Relaxed structures: TiNiCu

In TiNiCu, every Ni atom was replaced by Zr, Rh or Ir. Each began in the structure of TiNiCu, and the atoms and the lattice relaxed within its symmetry.

TiNiCu (I4mm), relaxed in r2SCAN (our DFT code):
{"group": "I4mm", "cell": {"a": 3.103, "c": 7.867}, "sites": [["Cu", "2a", 0, 0, 0.3248], ["Ni", "2a", 0, 0, 0.6576], ["Ti", "2a", 0, 0, 0.0002]]}

TiNiCu (I4mm), relaxed in PBEsol (our DFT code):
{"group": "I4mm", "cell": {"a": 3.091, "c": 7.815}, "sites": [["Cu", "2a", 0, 0, 0.325], ["Ni", "2a", 0, 0, 0.6577], ["Ti", "2a", 0, 0, 0]]}

TiNiCu (I4mm), relaxed in r2SCAN-L (VASP):
{"group": "I4mm", "cell": {"a": 3.119, "c": 7.904}, "sites": [["Cu", "2a", 0, 0, 0.3251], ["Ni", "2a", 0, 0, 0.6574], ["Ti", "2a", 0, 0, 0.0001]]}

TiNiCu (I4mm), relaxed in r2SCAN+rVV10 (our DFT code):
{"group": "I4mm", "cell": {"a": 3.092, "c": 7.844}, "sites": [["Cu", "2a", 0, 0, 0.3247], ["Ni", "2a", 0, 0, 0.6579], ["Ti", "2a", 0, 0, 0]]}

TiZrCu (I4mm), relaxed in r2SCAN-L (VASP):
{"group": "I4mm", "cell": {"a": 3.087, "c": 10.913}, "sites": [["Cu", "2a", 0, 0, 0.3419], ["Ti", "2a", 0, 0, 0.9774], ["Zr", "2a", 0, 0, 0.6633]]}

TiZrCu (I4mm), relaxed in r2SCAN+rVV10 (our DFT code):
{"group": "I4mm", "cell": {"a": 3.067, "c": 10.87}, "sites": [["Cu", "2a", 0, 0, 0.3426], ["Ti", "2a", 0, 0, 0.9766], ["Zr", "2a", 0, 0, 0.6634]]}

TiRhCu (I4mm), relaxed in r2SCAN-L (VASP):
{"group": "I4mm", "cell": {"a": 3.179, "c": 8.301}, "sites": [["Cu", "2a", 0, 0, 0.3296], ["Rh", "2a", 0, 0, 0.6558], ["Ti", "2a", 0, 0, 0.9972]]}

TiRhCu (I4mm), relaxed in r2SCAN+rVV10 (our DFT code):
{"group": "I4mm", "cell": {"a": 3.148, "c": 8.244}, "sites": [["Cu", "2a", 0, 0, 0.3295], ["Rh", "2a", 0, 0, 0.6562], ["Ti", "2a", 0, 0, 0.9969]]}

TiIrCu (I4mm), unstable to distortion according to a learned potential, relaxed in PBEsol (our DFT code):
{"group": "I4mm", "cell": {"a": 3.158, "c": 8.234}, "sites": [["Cu", "2a", 0, 0, 0.3296], ["Ir", "2a", 0, 0, 0.6557], ["Ti", "2a", 0, 0, 0.9972]]}

TiIrCu (I4mm), unstable to distortion according to a learned potential, relaxed in r2SCAN-L (VASP):
{"group": "I4mm", "cell": {"a": 3.195, "c": 8.3}, "sites": [["Cu", "2a", 0, 0, 0.3296], ["Ir", "2a", 0, 0, 0.6554], ["Ti", "2a", 0, 0, 0.9976]]}

TiIrCu (I4mm), unstable to distortion according to a learned potential, relaxed in r2SCAN+rVV10 (our DFT code):
{"group": "I4mm", "cell": {"a": 3.162, "c": 8.26}, "sites": [["Cu", "2a", 0, 0, 0.3296], ["Ir", "2a", 0, 0, 0.6561], ["Ti", "2a", 0, 0, 0.9969]]}

TiIrCu (I4mm), held on the lattice of TiNiCu, relaxed in r2SCAN (our DFT code):
{"group": "I4mm", "cell": {"a": 3.103, "c": 7.867}, "sites": [["Cu", "2a", 0, 0, 0.3295], ["Ir", "2a", 0, 0, 0.6586], ["Ti", "2a", 0, 0, 0.9945]]}

TiIrCu (I4mm), held on the lattice of TiNiCu, relaxed in PBEsol (our DFT code):
{"group": "I4mm", "cell": {"a": 3.091, "c": 7.815}, "sites": [["Cu", "2a", 0, 0, 0.3296], ["Ir", "2a", 0, 0, 0.6584], ["Ti", "2a", 0, 0, 0.9946]]}

TiIrCu (I4mm), held on the lattice of TiNiCu, relaxed in r2SCAN-L (VASP):
{"group": "I4mm", "cell": {"a": 3.119, "c": 7.904}, "sites": [["Cu", "2a", 0, 0, 0.3297], ["Ir", "2a", 0, 0, 0.6583], ["Ti", "2a", 0, 0, 0.9946]]}

TiIrCu (I4mm), held on the lattice of TiNiCu, relaxed in r2SCAN+rVV10 (our DFT code):
{"group": "I4mm", "cell": {"a": 3.092, "c": 7.844}, "sites": [["Cu", "2a", 0, 0, 0.3296], ["Ir", "2a", 0, 0, 0.6588], ["Ti", "2a", 0, 0, 0.9942]]}
